Crystal record: In3Ga3P4Sb2 (P3m1)

This crystal was modelled from In3Ga3As4Sb2 (P3m1; itself made from GaAs by substitution) by replacing As by P.

PBEsol: plane-wave DFT (Quantum ESPRESSO), gave the structure
PET-OMat-S: machine-learned potential, relaxed for itself

Computing times, on virtual CPUs of a shared server
Method | k-points | One run
PBEsol (Quantum ESPRESSO) | 7×7×1 | 2.6 min on 6 CPUs
TPSS (VASP) | 7×7×1 | not given
HSE06 (VASP) | 4×4×1 | not given
PET-OMat-S | n/a | under 1 s on 1 CPU
One run is the wall time to compute the 12-atom cell from scratch, at fixed geometry with those k-points, plus any analysis of its bands, orbitals and charges, which differs between methods.

The formation energy's elemental references include orthorhombic P.

The crystal is trigonal (P3m1). Its primitive cell in POSCAR format:
In3Ga3P4Sb2
1.0
4.1491 0 0
-2.0745 3.5932 0
0 0 20.4965
Ga P In Sb
3 4 3 2
Direct
0.6667 0.3333 0.8298
0 0 0.5169
0.6667 0.3333 0.3403
0 0 0.8619
0.6667 0.3333 0.7147
0.3333 0.6667 0.5487
0.3333 0.6667 0.0281
0 0 0.9859
0.3333 0.6667 0.6734
0.3333 0.6667 0.1506
0 0 0.3872
0.6667 0.3333 0.2125

Property | Method and value
Formation energy (eV/atom) | PBEsol gives −0.147, PET-OMat-S gives −0.170
Volume per atom (Å³) | PBEsol gives 25.46, PET-OMat-S gives 26.63
Bulk modulus (GPa) | PET-OMat-S gives 52

It has no band gap in PBEsol.

At 0 K, PET-OMat-S finds no imaginary vibration in a supercell of 48 atoms.